Relaxed structures: CaRh3GaGe

In CaRh3GaGe, every Ga atom was replaced by Si or In. Each began in the structure of CaRh3GaGe, and the atoms and the lattice relaxed within its symmetry.

CaRh3GaGe (P-6m2), relaxed in N12 (VASP):
{"group": "P-6m2", "cell": {"a": 5.622, "c": 3.705}, "sites": [["Ca", "1a", 0, 0, 0], ["Ga", "1c", "1/3", "2/3", 0], ["Ge", "1e", "2/3", "1/3", 0], ["Rh", "3k", 0.5011, 0.0022, 0.5]]}

CaRh3GaGe (P-6m2), relaxed in LDA (VASP):
{"group": "P-6m2", "cell": {"a": 5.553, "c": 3.699}, "sites": [["Ca", "1a", 0, 0, 0], ["Ga", "1c", "1/3", "2/3", 0], ["Ge", "1e", "2/3", "1/3", 0], ["Rh", "3k", 0.5004, 0.0008, 0.5]]}

CaRh3GaGe (P-6m2), relaxed in HSE06 (our DFT code):
{"group": "P-6m2", "cell": {"a": 5.657, "c": 3.69}, "sites": [["Ca", "1a", 0, 0, 0], ["Ga", "1c", "1/3", "2/3", 0], ["Ge", "1e", "2/3", "1/3", 0], ["Rh", "3k", 0.5015, 0.0029, 0.5]]}

CaRh3GaGe (P-6m2), relaxed in HISS+SOC (our DFT code):
{"group": "P-6m2", "cell": {"a": 5.668, "c": 3.649}, "sites": [["Ca", "1a", 0, 0, 0], ["Ga", "1c", "1/3", "2/3", 0], ["Ge", "1e", "2/3", "1/3", 0], ["Rh", "3k", 0.5017, 0.0034, 0.5]]}

CaRh3SiGe (P-6m2), unstable to distortion according to a learned potential, relaxed in PBEsol (our DFT code):
{"group": "P-6m2", "cell": {"a": 5.589, "c": 3.625}, "sites": [["Ca", "1a", 0, 0, 0], ["Ge", "1e", "2/3", "1/3", 0], ["Rh", "3k", 0.0065, 0.5032, 0.5], ["Si", "1c", "1/3", "2/3", 0]]}

CaRh3SiGe (P-6m2), unstable to distortion according to a learned potential, relaxed in N12 (VASP):
{"group": "P-6m2", "cell": {"a": 5.603, "c": 3.611}, "sites": [["Ca", "1a", 0, 0, 0], ["Ge", "1e", "2/3", "1/3", 0], ["Rh", "3k", 0.0058, 0.5029, 0.5], ["Si", "1c", "1/3", "2/3", 0]]}

CaRh3SiGe (P-6m2), unstable to distortion according to a learned potential, relaxed in LDA (VASP):
{"group": "P-6m2", "cell": {"a": 5.545, "c": 3.618}, "sites": [["Ca", "1a", 0, 0, 0], ["Ge", "1e", "2/3", "1/3", 0], ["Rh", "3k", 0.0064, 0.5032, 0.5], ["Si", "1c", "1/3", "2/3", 0]]}

CaRh3SiGe (P-6m2), unstable to distortion according to a learned potential, relaxed in HSE06 (our DFT code):
{"group": "P-6m2", "cell": {"a": 5.647, "c": 3.581}, "sites": [["Ca", "1a", 0, 0, 0], ["Ge", "1e", "2/3", "1/3", 0], ["Rh", "3k", 0.0068, 0.5034, 0.5], ["Si", "1c", "1/3", "2/3", 0]]}

CaRh3SiGe (P-6m2), unstable to distortion according to a learned potential, relaxed in HISS+SOC (our DFT code):
{"group": "P-6m2", "cell": {"a": 5.642, "c": 3.558}, "sites": [["Ca", "1a", 0, 0, 0], ["Ge", "1e", "2/3", "1/3", 0], ["Rh", "3k", 0.0067, 0.5033, 0.5], ["Si", "1c", "1/3", "2/3", 0]]}

CaRh3InGe (P-6m2), relaxed in PBEsol (our DFT code):
{"group": "P-6m2", "cell": {"a": 5.712, "c": 3.866}, "sites": [["Ca", "1a", 0, 0, 0], ["Ge", "1e", "2/3", "1/3", 0], ["In", "1c", "1/3", "2/3", 0], ["Rh", "3k", 0.508, 0.016, 0.5]]}

CaRh3InGe (P-6m2), relaxed in N12 (VASP):
{"group": "P-6m2", "cell": {"a": 5.738, "c": 3.853}, "sites": [["Ca", "1a", 0, 0, 0], ["Ge", "1e", "2/3", "1/3", 0], ["In", "1c", "1/3", "2/3", 0], ["Rh", "3k", 0.5081, 0.0163, 0.5]]}

CaRh3InGe (P-6m2), relaxed in LDA (VASP):
{"group": "P-6m2", "cell": {"a": 5.658, "c": 3.851}, "sites": [["Ca", "1a", 0, 0, 0], ["Ge", "1e", "2/3", "1/3", 0], ["In", "1c", "1/3", "2/3", 0], ["Rh", "3k", 0.5075, 0.015, 0.5]]}

CaRh3InGe (P-6m2), relaxed in HSE06 (our DFT code):
{"group": "P-6m2", "cell": {"a": 5.785, "c": 3.83}, "sites": [["Ca", "1a", 0, 0, 0], ["Ge", "1e", "2/3", "1/3", 0], ["In", "1c", "1/3", "2/3", 0], ["Rh", "3k", 0.5091, 0.0181, 0.5]]}

CaRh3InGe (P-6m2), relaxed in HISS+SOC (our DFT code):
{"group": "P-6m2", "cell": {"a": 5.803, "c": 3.784}, "sites": [["Ca", "1a", 0, 0, 0], ["Ge", "1e", "2/3", "1/3", 0], ["In", "1c", "1/3", "2/3", 0], ["Rh", "3k", 0.5095, 0.019, 0.5]]}
